Relaxed structures: Zr2Cu2GeSiP2

One point defect at a time was put into Zr2Cu2GeSiP2: P-on-Cu antisite (site 2 of 2); P-on-Ge antisite. The perfect cell has 32 atoms. Its lattice was held, and the atoms relaxed.

Zr2Cu2GeSiP2 (P-4m2), relaxed in r2SCAN+SOC (our DFT code):
{"group": "P-4m2", "cell": {"a": 3.605, "c": 9.505}, "sites": [["Cu", "1a", 0, 0, 0], ["Cu", "1b", 0.5, 0.5, 0], ["Ge", "1c", 0.5, 0.5, 0.5], ["P", "2g", 0, 0.5, 0.8321], ["Si", "1d", 0, 0, 0.5], ["Zr", "2g", 0, 0.5, 0.2691]]}

Zr2Cu2GeSiP2 (P-4m2), relaxed in LDA (CP2K):
{"group": "P-4m2", "cell": {"a": 3.562, "c": 9.295}, "sites": [["Cu", "1a", 0, 0, 0], ["Cu", "1b", 0.5, 0.5, 0], ["Ge", "1c", 0.5, 0.5, 0.5], ["P", "2g", 0, 0.5, 0.8295], ["Si", "1d", 0, 0, 0.5], ["Zr", "2g", 0, 0.5, 0.2674]]}

A neutral P-on-Cu antisite (site 2 of 2) in Zr2Cu2GeSiP2 (P-4m2), 32-atom cell, relaxed in r2SCAN (our DFT code):
{"group": "I-4m2", "cell": {"a": 7.211, "c": 19.007}, "sites": [["Cu", "2b", 0, 0, 0.5], ["Cu", "4f", 0, 0.5, 0.0035], ["Cu", "8g", 0.2471, 0.2471, 0], ["Ge", "2c", 0, 0.5, 0.25], ["Ge", "2d", 0, 0.5, 0.75], ["Ge", "4e", 0, 0, 0.2493], ["P", "2a", 0, 0, 0], ["P", "8i", 0, 0.2524, 0.5825], ["P", "8i", 0, 0.261, 0.0928], ["Si", "8h", 0.2494, 0.2506, 0.75], ["Zr", "8i", 0, 0.2472, 0.3635], ["Zr", "8i", 0, 0.2492, 0.866]]}

A neutral P-on-Cu antisite (site 2 of 2) in Zr2Cu2GeSiP2 (P-4m2), 32-atom cell, relaxed in PBEsol (our DFT code):
{"group": "I-4m2", "cell": {"a": 7.173, "c": 18.69}, "sites": [["Cu", "2b", 0, 0, 0.5], ["Cu", "4f", 0, 0.5, 0.0034], ["Cu", "8g", 0.2472, 0.2472, 0], ["Ge", "2c", 0, 0.5, 0.25], ["Ge", "2d", 0, 0.5, 0.75], ["Ge", "4e", 0, 0, 0.2491], ["P", "2a", 0, 0, 0], ["P", "8i", 0, 0.2522, 0.5836], ["P", "8i", 0, 0.2607, 0.0938], ["Si", "8h", 0.2493, 0.2507, 0.75], ["Zr", "8i", 0, 0.2465, 0.3647], ["Zr", "8i", 0, 0.2489, 0.8675]]}

A neutral P-on-Cu antisite (site 2 of 2) in Zr2Cu2GeSiP2 (P-4m2), 32-atom cell, relaxed in r2SCAN+SOC (our DFT code):
{"group": "I-4m2", "cell": {"a": 7.211, "c": 19.011}, "sites": [["Cu", "2b", 0, 0, 0.5], ["Cu", "4f", 0, 0.5, 0.0035], ["Cu", "8g", 0.2471, 0.2471, 0], ["Ge", "2c", 0, 0.5, 0.25], ["Ge", "2d", 0, 0.5, 0.75], ["Ge", "4e", 0, 0, 0.2493], ["P", "2a", 0, 0, 0], ["P", "8i", 0, 0.2524, 0.5824], ["P", "8i", 0, 0.261, 0.0928], ["Si", "8h", 0.2494, 0.2506, 0.75], ["Zr", "8i", 0, 0.2471, 0.3635], ["Zr", "8i", 0, 0.2492, 0.866]]}

A neutral P-on-Ge antisite in Zr2Cu2GeSiP2 (P-4m2), 32-atom cell, relaxed in r2SCAN (our DFT code):
{"group": "I-4m2", "cell": {"a": 7.211, "c": 19.007}, "sites": [["Cu", "2a", 0, 0, 0], ["Cu", "2b", 0, 0, 0.5], ["Cu", "4f", 0, 0.5, 0.5003], ["Cu", "8g", 0.2494, 0.2494, 0.5], ["Ge", "2d", 0, 0.5, 0.75], ["Ge", "4e", 0, 0, 0.2494], ["P", "2c", 0, 0.5, 0.25], ["P", "8i", 0, 0.2487, 0.5846], ["P", "8i", 0, 0.2501, 0.0837], ["Si", "8h", 0.2493, 0.2507, 0.25], ["Zr", "8i", 0, 0.2499, 0.8651], ["Zr", "8i", 0, 0.2527, 0.3634]]}

A neutral P-on-Ge antisite in Zr2Cu2GeSiP2 (P-4m2), 32-atom cell, relaxed in PBEsol (our DFT code):
{"group": "I-4m2", "cell": {"a": 7.173, "c": 18.69}, "sites": [["Cu", "2a", 0, 0, 0], ["Cu", "2b", 0, 0, 0.5], ["Cu", "4f", 0, 0.5, 0.5004], ["Cu", "8g", 0.2494, 0.2494, 0.5], ["Ge", "2d", 0, 0.5, 0.75], ["Ge", "4e", 0, 0, 0.2495], ["P", "2c", 0, 0.5, 0.25], ["P", "8i", 0, 0.2486, 0.5858], ["P", "8i", 0, 0.2499, 0.0847], ["Si", "8h", 0.2489, 0.2511, 0.25], ["Zr", "8i", 0, 0.25, 0.8662], ["Zr", "8i", 0, 0.2532, 0.3646]]}

A neutral P-on-Ge antisite in Zr2Cu2GeSiP2 (P-4m2), 32-atom cell, relaxed in r2SCAN+SOC (our DFT code):
{"group": "I-4m2", "cell": {"a": 7.211, "c": 19.011}, "sites": [["Cu", "2a", 0, 0, 0], ["Cu", "2b", 0, 0, 0.5], ["Cu", "4f", 0, 0.5, 0.5003], ["Cu", "8g", 0.2494, 0.2494, 0.5], ["Ge", "2d", 0, 0.5, 0.75], ["Ge", "4e", 0, 0, 0.2494], ["P", "2c", 0, 0.5, 0.25], ["P", "8i", 0, 0.2487, 0.5846], ["P", "8i", 0, 0.2501, 0.0838], ["Si", "8h", 0.2493, 0.2507, 0.25], ["Zr", "8i", 0, 0.2499, 0.8651], ["Zr", "8i", 0, 0.2527, 0.3634]]}

A neutral P-on-Ge antisite in Zr2Cu2GeSiP2 (P-4m2), 32-atom cell, relaxed in LDA (CP2K):
{"group": "I-4m2", "cell": {"a": 7.123, "c": 18.589}, "sites": [["Cu", "2a", 0, 0, 0], ["Cu", "2b", 0, 0, 0.5], ["Cu", "4f", 0, 0.5, 0.5004], ["Cu", "8g", 0.2493, 0.2493, 0.5], ["Ge", "2d", 0, 0.5, 0.75], ["Ge", "4e", 0, 0, 0.2495], ["P", "2c", 0, 0.5, 0.25], ["P", "8i", 0, 0.2487, 0.586], ["P", "8i", 0, 0.2499, 0.0849], ["Si", "8h", 0.2491, 0.2509, 0.25], ["Zr", "8i", 0, 0.2499, 0.866], ["Zr", "8i", 0, 0.2531, 0.3644]]}
